Relaxed structures: HfZrS2Se2

A uniaxial stress strained HfZrS2Se2 along [1-100]. Positive strain is tensile. Indices refer to the conventional cell of the ordered crystal (P-3m1). The atoms and the rest of the lattice relaxed, so that the only stress is the imposed one.

HfZrS2Se2 (P-3m1), relaxed in PBE+D3(BJ) (VASP):
{"group": "P-3m1", "cell": {"a": 3.675, "c": 11.787}, "sites": [["Hf", "1a", 0, 0, 0], ["S", "2d", "1/3", "2/3", 0.6224], ["Se", "2d", "1/3", "2/3", 0.1358], ["Zr", "1b", 0, 0, 0.5]]}

HfZrS2Se2 (P-3m1), relaxed in r2SCAN+rVV10 (VASP):
{"group": "P-3m1", "cell": {"a": 3.712, "c": 12.06}, "sites": [["Hf", "1a", 0, 0, 0], ["S", "2d", "1/3", "2/3", 0.6183], ["Se", "2d", "1/3", "2/3", 0.1303], ["Zr", "1b", 0, 0, 0.5]]}

HfZrS2Se2 (P-3m1), relaxed in LDA (SIESTA):
{"group": "P-3m1", "cell": {"a": 3.64, "c": 11.589}, "sites": [["Hf", "1a", 0, 0, 0], ["S", "2d", "1/3", "2/3", 0.624], ["Se", "2d", "1/3", "2/3", 0.1368], ["Zr", "1b", 0, 0, 0.5]]}

HfZrS2Se2 (P-3m1), +1% uniaxial strain along [1-100], relaxed in PBE+D3(BJ) (VASP):
{"group": "C2/m", "cell": {"a": 6.428, "b": 3.668, "c": 11.768, "beta": 90.19}, "sites": [["Hf", "2a", 0, 0, 0], ["S", "4i", 0.1668, 0.5, 0.378], ["Se", "4i", 0.1669, 0.5, 0.8645], ["Zr", "2c", 0, 0, 0.5]]}

HfZrS2Se2 (P-3m1), +2% uniaxial strain along [1-100], relaxed in PBE+D3(BJ) (VASP):
{"group": "C2/m", "cell": {"a": 6.492, "b": 3.662, "c": 11.747, "beta": 90.36}, "sites": [["Hf", "2a", 0, 0, 0], ["S", "4i", 0.1669, 0.5, 0.3784], ["Se", "4i", 0.167, 0.5, 0.8649], ["Zr", "2c", 0, 0, 0.5]]}

HfZrS2Se2 (P-3m1), +3% uniaxial strain along [1-100], relaxed in PBE+D3(BJ) (VASP):
{"group": "C2/m", "cell": {"a": 6.556, "b": 3.656, "c": 11.724, "beta": 90.5}, "sites": [["Hf", "2a", 0, 0, 0], ["S", "4i", 0.167, 0.5, 0.3788], ["Se", "4i", 0.1673, 0.5, 0.8652], ["Zr", "2c", 0, 0, 0.5]]}

HfZrS2Se2 (P-3m1), +3% uniaxial strain along [1-100], relaxed in r2SCAN+rVV10 (VASP):
{"group": "C2/m", "cell": {"a": 6.623, "b": 3.693, "c": 11.985, "beta": 90.45}, "sites": [["Hf", "2a", 0, 0, 0], ["S", "4i", 0.1671, 0.5, 0.3828], ["Se", "4i", 0.1673, 0.5, 0.8706], ["Zr", "2c", 0, 0, 0.5]]}

HfZrS2Se2 (P-3m1), +3% uniaxial strain along [1-100], relaxed in LDA (SIESTA):
{"group": "C2/m", "cell": {"a": 6.495, "b": 3.622, "c": 11.524, "beta": 90.38}, "sites": [["Hf", "2a", 0, 0, 0], ["S", "4i", 0.1677, 0.5, 0.3772], ["Se", "4i", 0.1679, 0.5, 0.8642], ["Zr", "2c", 0, 0, 0.5]]}

HfZrS2Se2 (P-3m1), +3% uniaxial strain along [1-100], other dimensions held, relaxed in PBE+D3(BJ) (VASP):
{"group": "C2/m", "cell": {"a": 6.556, "b": 3.675, "c": 11.787, "beta": 90.0}, "sites": [["Hf", "2a", 0, 0, 0], ["S", "4i", 0.1685, 0.5, 0.3797], ["Se", "4i", 0.1689, 0.5, 0.8661], ["Zr", "2c", 0, 0, 0.5]]}
